Tetragonal Ta8Au from first principles

The starting structure is a calculated one from the Alexandria database (agm005504580).

How was it computed?
r2SCAN: meta-GGA DFT (our DFT code), gave the structure
HSE06: hybrid DFT (our DFT code), at the r2SCAN geometry
PBEsol: plane-wave DFT (our DFT code), relaxed for itself
PET-OMAD-S: machine-learned potential, relaxed for itself

Computing times, on virtual CPUs of a shared AMD EPYC server
Method | k-points | One run
r2SCAN (our DFT code) | 10×10×10 | 94 s on 1 CPU
r2SCAN (VASP) | 10×10×10 | not given
PBEsol (our DFT code) | 10×10×10 | 76 s on 1 CPU
mTASK (VASP) | 10×10×10 | not given
r2SCAN (our DFT code, second run) | 10×10×10 | 93 s on 1 CPU
HISS (our DFT code) | 10×10×10 | 77 s on 16 CPUs
HSE06 (our DFT code) | 10×10×10 | 69 s on 16 CPUs
PET-OMAD-S | n/a | under 1 s on 1 CPU
One run is the wall time to compute the 9-atom cell from scratch, at fixed geometry with those k-points, plus any analysis of its bands, orbitals and charges, which differs between methods.

HSE06 tends to make a metal's bands too wide and its moments too large, so a GGA is often nearer to measurement. The density of states is a broadened average over interpolated bands, and can be 20% or more from the value at the Fermi level itself.

Where are the atoms?
data_Ta8Au
_symmetry_space_group_name_H-M 'I4/mmm'
_symmetry_Int_Tables_number 139
_cell_length_a 9.662
_cell_length_b 9.662
_cell_length_c 3.45
_cell_angle_alpha 90
_cell_angle_beta 90
_cell_angle_gamma 90
loop_
_atom_site_label
_atom_site_fract_x
_atom_site_fract_y
_atom_site_fract_z
Ta1 0.3313 0.3313 0
Ta2 0 0.3323 0
Au1 0 0 0

What does the calculation predict?
Formation energy (eV/atom): r2SCAN gives −0.057, PBEsol gives −0.057, PET-OMAD-S gives −0.030
Volume per atom (Å³): r2SCAN gives 17.89, PBEsol gives 17.54, PET-OMAD-S gives 17.55
Bulk modulus (GPa): PBEsol gives 212, PET-OMAD-S gives 190
Density of states at E_F (states/eV per atom): r2SCAN gives 0.71, HSE06 gives 0.58, PBEsol gives 0.75
Shear modulus (GPa): PBEsol gives 75, PET-OMAD-S gives 49
Debye temperature from elasticity (K): PBEsol gives 268, PET-OMAD-S gives 219
Highest phonon at Γ (cm⁻¹): PBEsol gives 181, PET-OMAD-S gives 165

It has no band gap in r2SCAN, and the states at the Fermi level are mainly Ta d. It has none in HISS or HSE06 either.

What is known of its stability?
At 0 K, PBEsol finds no imaginary vibration at the zone centre.